Relaxed structures: HSnPO3

In a sheet of HSnPO3, every O atom was replaced by S or Se. Each began in the structure of HSnPO3, and the atoms and the in-plane lattice relaxed within its symmetry.

A sheet of HSnPO3, relaxed in PBEsol (Quantum ESPRESSO) (doubtful):
12
Lattice="0.0435 4.614 0 -6.0813 -0.8408 0 0 0 17.7307" pbc="T T F"
H -3.869 1.894 6.459
O -1.89 3.16 6.75
Sn -0.624 0.142 7.548
P -2.998 2.383 7.466
O -2.445 1.149 8.233
O -3.91 3.226 8.376
O -0.87 3.647 9.354
O -5.485 0.729 9.498
Sn -3.665 -0.278 10.182
P -6.039 1.963 10.264
O -4.931 2.739 10.981
H -0.828 2.314 11.272

A sheet of HSnPS3, relaxed in PBEsol (Quantum ESPRESSO):
12
Lattice="0.4903 4.4893 0 -8.7018 -1.3959 0 0 0 18.8088" pbc="T T F"
S -2.235 2.596 6.74
H -4.452 0.865 6.791
P -3.98 2 7.519
S -5.53 3.308 7.612
Sn -1.378 0.072 8.6
S -7.981 0.584 9.372
S -3.63 1.282 9.437
Sn -5.728 -0.626 10.209
S -1.179 4.006 11.196
P -8.331 1.302 11.29
H -0.102 1.563 12.018
S -6.586 1.898 12.069

A sheet of HSnPSe3, relaxed in PBEsol (Quantum ESPRESSO):
12
Lattice="0.5555 4.3253 0 -9.7907 -1.4012 0 0 0 19.1327" pbc="T T F"
Se -2.519 2.485 6.858
H -4.831 0.656 7.003
Se -6.154 3.225 7.49
P -4.444 1.873 7.659
Sn -1.73 0.12 8.879
Se -9.064 0.548 9.34
Se -4.168 1.249 9.793
Sn -6.626 -0.581 10.254
P -9.339 1.172 11.474
Se -1.258 3.925 11.642
H 0.064 1.356 12.129
Se -7.414 1.785 12.275
